ScBiAlInO6 (R3)

ScBiAlInO6 was modelled from ScGaAl2O6 (R3; itself made from Al2O3 by substitution) by replacing 50% of the Al by In in an ordered pattern, then replacing Ga by Bi.

PBE: plane-wave DFT (VASP), gave the structure
SevenNet-0: machine-learned potential, relaxed for itself
r2SCAN: meta-GGA DFT (GPAW), at the PBE geometry

Computing times, on virtual CPUs of a shared server
Method | k-points | One run
PBE (VASP) | 7×7×7 | not given
r2SCAN (GPAW) | 7×7×7 | 28 min on 8 CPUs
SevenNet-0 | n/a | under 1 s on 1 CPU
One run is the wall time to compute the 10-atom cell from scratch, at fixed geometry with those k-points, plus any analysis of its bands, orbitals and charges, which differs between methods.

Spin-orbit coupling is left out of the properties listed below, though the crystal holds Bi. In PBE, the valence edge lies off the points of symmetry and was only roughly located, which at times puts the hole mass 10% or more off.

data_ScBiAlInO6
_symmetry_space_group_name_H-M 'R3'
_symmetry_Int_Tables_number 146
_cell_length_a 5.512
_cell_length_b 5.512
_cell_length_c 15.665
_cell_angle_alpha 90
_cell_angle_beta 90
_cell_angle_gamma 120
loop_
_atom_site_label
_atom_site_fract_x
_atom_site_fract_y
_atom_site_fract_z
O1 0.2708 0.3397 0.2634
O2 0.0468 0.3848 0.0695
In1 0 0 0.5026
Al1 0 0 0.316
Sc1 0 0 0.6947
Bi1 0 0 0.9879

Sc has 6 O at 2.07 to 2.26 Å; Al has 6 O at 1.90 to 2.07 Å; In has 6 O at 2.21 to 2.22 Å.

Property | Method and value
Band gap (eV) | PBE gives 3.05, r2SCAN gives 3.37
Formation energy (eV/atom) | PBE gives −2.178, SevenNet-0 gives −2.217
Volume per atom (Å³) | PBE gives 13.74, SevenNet-0 gives 13.64
Bulk modulus (GPa) | SevenNet-0 gives 118
Harmonic-mean hole mass (m_e) | PBE gives 2.54

In PBE the gap is indirect; the valence edge is mainly O p.

At 0 K, SevenNet-0 finds no imaginary vibration in a supercell of 80 atoms.